Relaxed structures: Ca3Ga2O6

Hydrostatic pressure was applied to Ca3Ga2O6. The atoms and the lattice relaxed at each pressure.

Ca3Ga2O6 (I4/mmm), relaxed in MS-PBEl (VASP):
{"group": "I4/mmm", "cell": {"a": 3.805, "c": 19.219}, "sites": [["Ca", "2a", 0, 0, 0], ["Ca", "4e", 0, 0, 0.1818], ["Ga", "4e", 0, 0, 0.3988], ["O", "4e", 0, 0, 0.3014], ["O", "8g", 0, 0.5, 0.0812]]}

Ca3Ga2O6 (I4/mmm), relaxed in LDA (CP2K):
{"group": "I4/mmm", "cell": {"a": 3.742, "c": 18.735}, "sites": [["Ca", "2a", 0, 0, 0], ["Ca", "4e", 0, 0, 0.1819], ["Ga", "4e", 0, 0, 0.3979], ["O", "4e", 0, 0, 0.2993], ["O", "8g", 0, 0.5, 0.0813]]}

Ca3Ga2O6 (I4/mmm), at 3 GPa, relaxed in r2SCAN (our DFT code):
{"group": "I4/mmm", "cell": {"a": 3.743, "c": 18.802}, "sites": [["Ca", "2a", 0, 0, 0], ["Ca", "4e", 0, 0, 0.1819], ["Ga", "4e", 0, 0, 0.398], ["O", "4e", 0, 0, 0.2997], ["O", "8g", 0, 0.5, 0.0815]]}

Ca3Ga2O6 (I4/mmm), at 3 GPa, relaxed in PBEsol (our DFT code):
{"group": "I4/mmm", "cell": {"a": 3.74, "c": 18.712}, "sites": [["Ca", "2a", 0, 0, 0], ["Ca", "4e", 0, 0, 0.1818], ["Ga", "4e", 0, 0, 0.3978], ["O", "4e", 0, 0, 0.299], ["O", "8g", 0, 0.5, 0.0812]]}

Ca3Ga2O6 (I4/mmm), at 3 GPa, relaxed in MS-PBEl (VASP):
{"group": "I4/mmm", "cell": {"a": 3.777, "c": 19.073}, "sites": [["Ca", "2a", 0, 0, 0], ["Ca", "4e", 0, 0, 0.1817], ["Ga", "4e", 0, 0, 0.3985], ["O", "4e", 0, 0, 0.3009], ["O", "8g", 0, 0.5, 0.0812]]}

Ca3Ga2O6 (I4/mmm), at 3 GPa, relaxed in r2SCAN+D3(BJ)-ATM (our DFT code):
{"group": "I4/mmm", "cell": {"a": 3.735, "c": 18.746}, "sites": [["Ca", "2a", 0, 0, 0], ["Ca", "4e", 0, 0, 0.1819], ["Ga", "4e", 0, 0, 0.3981], ["O", "4e", 0, 0, 0.2997], ["O", "8g", 0, 0.5, 0.0814]]}

Ca3Ga2O6 (I4/mmm), at 3 GPa, relaxed in LDA (CP2K):
{"group": "I4/mmm", "cell": {"a": 3.72, "c": 18.583}, "sites": [["Ca", "2a", 0, 0, 0], ["Ca", "4e", 0, 0, 0.1817], ["Ga", "4e", 0, 0, 0.3982], ["O", "4e", 0, 0, 0.2991], ["O", "8g", 0, 0.5, 0.081]]}

Ca3Ga2O6 (I4/mmm), at 6 GPa, relaxed in r2SCAN (our DFT code):
{"group": "I4/mmm", "cell": {"a": 3.722, "c": 18.66}, "sites": [["Ca", "2a", 0, 0, 0], ["Ca", "4e", 0, 0, 0.1817], ["Ga", "4e", 0, 0, 0.3983], ["O", "4e", 0, 0, 0.2996], ["O", "8g", 0, 0.5, 0.0812]]}

Ca3Ga2O6 (I4/mmm), at 6 GPa, relaxed in PBEsol (our DFT code):
{"group": "I4/mmm", "cell": {"a": 3.718, "c": 18.567}, "sites": [["Ca", "2a", 0, 0, 0], ["Ca", "4e", 0, 0, 0.1816], ["Ga", "4e", 0, 0, 0.3981], ["O", "4e", 0, 0, 0.2989], ["O", "8g", 0, 0.5, 0.0809]]}

Ca3Ga2O6 (I4/mmm), at 6 GPa, relaxed in MS-PBEl (VASP):
{"group": "I4/mmm", "cell": {"a": 3.751, "c": 18.932}, "sites": [["Ca", "2a", 0, 0, 0], ["Ca", "4e", 0, 0, 0.1816], ["Ga", "4e", 0, 0, 0.3983], ["O", "4e", 0, 0, 0.3005], ["O", "8g", 0, 0.5, 0.0812]]}

Ca3Ga2O6 (I4/mmm), at 6 GPa, relaxed in r2SCAN+D3(BJ)-ATM (our DFT code):
{"group": "I4/mmm", "cell": {"a": 3.714, "c": 18.606}, "sites": [["Ca", "2a", 0, 0, 0], ["Ca", "4e", 0, 0, 0.1817], ["Ga", "4e", 0, 0, 0.3984], ["O", "4e", 0, 0, 0.2995], ["O", "8g", 0, 0.5, 0.0811]]}

Ca3Ga2O6 (I4/mmm), at 6 GPa, relaxed in LDA (CP2K):
{"group": "I4/mmm", "cell": {"a": 3.7, "c": 18.445}, "sites": [["Ca", "2a", 0, 0, 0], ["Ca", "4e", 0, 0, 0.1815], ["Ga", "4e", 0, 0, 0.3985], ["O", "4e", 0, 0, 0.299], ["O", "8g", 0, 0.5, 0.0807]]}

Ca3Ga2O6 (I4/mmm), at 9 GPa, relaxed in r2SCAN (our DFT code):
{"group": "I4/mmm", "cell": {"a": 3.703, "c": 18.528}, "sites": [["Ca", "2a", 0, 0, 0], ["Ca", "4e", 0, 0, 0.1816], ["Ga", "4e", 0, 0, 0.3985], ["O", "4e", 0, 0, 0.2994], ["O", "8g", 0, 0.5, 0.081]]}

Ca3Ga2O6 (I4/mmm), at 9 GPa, relaxed in PBEsol (our DFT code):
{"group": "I4/mmm", "cell": {"a": 3.698, "c": 18.429}, "sites": [["Ca", "2a", 0, 0, 0], ["Ca", "4e", 0, 0, 0.1814], ["Ga", "4e", 0, 0, 0.3984], ["O", "4e", 0, 0, 0.2987], ["O", "8g", 0, 0.5, 0.0807]]}

Ca3Ga2O6 (I4/mmm), at 9 GPa, relaxed in MS-PBEl (VASP):
{"group": "I4/mmm", "cell": {"a": 3.731, "c": 18.741}, "sites": [["Ca", "2a", 0, 0, 0], ["Ca", "4e", 0, 0, 0.1813], ["Ga", "4e", 0, 0, 0.3992], ["O", "4e", 0, 0, 0.3005], ["O", "8g", 0, 0.5, 0.0808]]}

Ca3Ga2O6 (I4/mmm), at 9 GPa, relaxed in r2SCAN+D3(BJ)-ATM (our DFT code):
{"group": "I4/mmm", "cell": {"a": 3.695, "c": 18.477}, "sites": [["Ca", "2a", 0, 0, 0], ["Ca", "4e", 0, 0, 0.1815], ["Ga", "4e", 0, 0, 0.3987], ["O", "4e", 0, 0, 0.2994], ["O", "8g", 0, 0.5, 0.0809]]}

Ca3Ga2O6 (I4/mmm), at 9 GPa, relaxed in LDA (CP2K):
{"group": "I4/mmm", "cell": {"a": 3.681, "c": 18.316}, "sites": [["Ca", "2a", 0, 0, 0], ["Ca", "4e", 0, 0, 0.1813], ["Ga", "4e", 0, 0, 0.3988], ["O", "4e", 0, 0, 0.2988], ["O", "8g", 0, 0.5, 0.0805]]}
